Relaxed structures: BN

The outermost plane of B on both faces of a (110) film of BN was replaced by Al, Ga or In. The film has 12 atoms in its cell. They relaxed, at the in-plane lattice that an earlier step gave it.

A (110) film of BN, about 8 Å thick, relaxed in PBEsol (Quantum ESPRESSO):
12
Lattice="3.6133 0 0 0 2.555 0 0 0 19.3874" pbc="T T F"
N 0.979 0 6.514
B 1.643 1.277 6.725
B 0.012 0 7.726
N 2.75 1.277 7.75
N 0.923 0 9.06
B 1.823 1.277 9.071
B 0.016 0 10.316
N 2.73 1.277 10.327
N 0.943 0 11.637
B 1.819 1.277 11.662
B 3.45 0 12.662
N 2.786 1.277 12.873

A (110) film of BN, about 8 Å thick, with Al for the outermost B, relaxed in PBEsol (Quantum ESPRESSO):
12
Lattice="3.6133 0 0 0 2.555 0 0 0 19.3829" pbc="T T F"
N 0.588 0 6.23
Al 1.864 1.277 6.248
B 0.042 0 7.751
N 2.791 1.277 7.851
N 0.977 0 9.026
B 1.867 1.277 9.073
B 0.061 0 10.31
N 2.784 1.277 10.357
N 0.985 0 11.532
B 1.849 1.277 11.632
Al 0.058 0 13.135
N 2.394 1.277 13.152

A (110) film of BN, about 8 Å thick, with Ga for the outermost B, relaxed in PBEsol (Quantum ESPRESSO):
12
Lattice="3.6133 0 0 0 2.555 0 0 0 19.3829" pbc="T T F"
N 0.525 0 6.223
Ga 1.92 1.277 6.157
B 0.04 0 7.76
N 2.798 1.277 7.863
N 0.98 0 9.026
B 1.867 1.277 9.071
B 0.06 0 10.312
N 2.787 1.277 10.357
N 0.992 0 11.52
B 1.846 1.277 11.623
Ga 0.113 0 13.226
N 2.332 1.277 13.16

A (110) film of BN, about 8 Å thick, with In for the outermost B, relaxed in PBEsol (Quantum ESPRESSO):
12
Lattice="3.6133 0 0 0 2.555 0 0 0 19.3829" pbc="T T F"
In 2.211 1.277 5.709
N 0.469 0 6.265
B 3.595 0 7.793
N 2.736 1.277 7.856
N 0.924 0 9.032
B 1.808 1.277 9.054
B 0.001 0 10.328
N 2.731 1.277 10.351
N 0.93 0 11.527
B 1.789 1.277 11.59
N 2.276 1.277 13.118
In 0.404 0 13.673
